Relaxed structures: GaAlAs2

In GaAlAs2, one Ga atom in 7 was replaced by Ge, Sn or Hg. All runs used one cell of 28 atoms, in which the atoms and the lattice relaxed.

Ge substituting for Ga in GaAlAs2 (R3m), 1 in 7, relaxed in r2SCAN (VASP):
{"group": "R3", "cell": {"a": 10.638, "c": 19.768}, "sites": [["Al", "3a", 0, 0, 0.5718], ["Al", "9b", 0.0487, 0.2401, 0.2384], ["Al", "9b", 0.1432, 0.7142, 0.5706], ["As", "3a", 0, 0, 0.1986], ["As", "3a", 0, 0, 0.6963], ["As", "9b", 0.0477, 0.2385, 0.8636], ["As", "9b", 0.0494, 0.2382, 0.3624], ["As", "9b", 0.1406, 0.7155, 0.6952], ["As", "9b", 0.1426, 0.7137, 0.1968], ["Ga", "9b", 0.0448, 0.2365, 0.7386], ["Ga", "9b", 0.1453, 0.7159, 0.0718], ["Ge", "3a", 0, 0, 0.0711]]}

Sn substituting for Ga in GaAlAs2 (R3m), 1 in 7, relaxed in r2SCAN (VASP):
{"group": "R3", "cell": {"a": 10.687, "c": 19.892}, "sites": [["Al", "3a", 0, 0, 0.7142], ["Al", "9b", 0.0483, 0.8086, 0.3828], ["Al", "9b", 0.14, 0.4245, 0.7127], ["As", "3a", 0, 0, 0.0804], ["As", "3a", 0, 0, 0.5899], ["As", "9b", 0.0481, 0.8105, 0.7563], ["As", "9b", 0.0516, 0.7977, 0.2594], ["As", "9b", 0.1419, 0.4283, 0.5896], ["As", "9b", 0.1431, 0.4284, 0.0886], ["Ga", "9b", 0.0461, 0.8121, 0.8809], ["Ga", "9b", 0.1423, 0.4327, 0.2134], ["Sn", "3a", 0, 0, 0.2144]]}

Sn substituting for Ga in GaAlAs2 (R3m), 1 in 7, relaxed in PBEsol (VASP):
{"group": "R3", "cell": {"a": 10.682, "c": 19.895}, "sites": [["Al", "3a", 0, 0, 0.7141], ["Al", "9b", 0.0483, 0.8088, 0.3827], ["Al", "9b", 0.1399, 0.4242, 0.7128], ["As", "3a", 0, 0, 0.0808], ["As", "3a", 0, 0, 0.5898], ["As", "9b", 0.0479, 0.8104, 0.7565], ["As", "9b", 0.0518, 0.7977, 0.2592], ["As", "9b", 0.1421, 0.4283, 0.5895], ["As", "9b", 0.1431, 0.4284, 0.0888], ["Ga", "9b", 0.0464, 0.8123, 0.8809], ["Ga", "9b", 0.1422, 0.4329, 0.2133], ["Sn", "3a", 0, 0, 0.2145]]}

Hg substituting for Ga in GaAlAs2 (R3m), 1 in 7, relaxed in r2SCAN (VASP):
{"group": "R3", "cell": {"a": 10.655, "c": 19.764}, "sites": [["Al", "3a", 0, 0, 0.7153], ["Al", "9b", 0.0489, 0.8079, 0.382], ["Al", "9b", 0.1422, 0.428, 0.7137], ["As", "3a", 0, 0, 0.081], ["As", "3a", 0, 0, 0.5897], ["As", "9b", 0.049, 0.8109, 0.7572], ["As", "9b", 0.0504, 0.7999, 0.2585], ["As", "9b", 0.1387, 0.4275, 0.5889], ["As", "9b", 0.1437, 0.4287, 0.0885], ["Ga", "9b", 0.0441, 0.8082, 0.8817], ["Ga", "9b", 0.1446, 0.4302, 0.2131], ["Hg", "3a", 0, 0, 0.2129]]}

Hg substituting for Ga in GaAlAs2 (R3m), 1 in 7, relaxed in PBEsol (VASP):
{"group": "R3", "cell": {"a": 10.648, "c": 19.755}, "sites": [["Al", "3a", 0, 0, 0.858], ["Al", "9b", 0.049, 0.8079, 0.5247], ["Al", "9b", 0.1422, 0.4279, 0.8566], ["As", "3a", 0, 0, 0.2245], ["As", "3a", 0, 0, 0.7324], ["As", "9b", 0.0489, 0.8109, 0.9003], ["As", "9b", 0.0503, 0.8007, 0.4009], ["As", "9b", 0.1387, 0.4276, 0.7317], ["As", "9b", 0.1438, 0.4288, 0.2315], ["Ga", "9b", 0.044, 0.8081, 0.0247], ["Ga", "9b", 0.1444, 0.4301, 0.356], ["Hg", "3a", 0, 0, 0.3558]]}
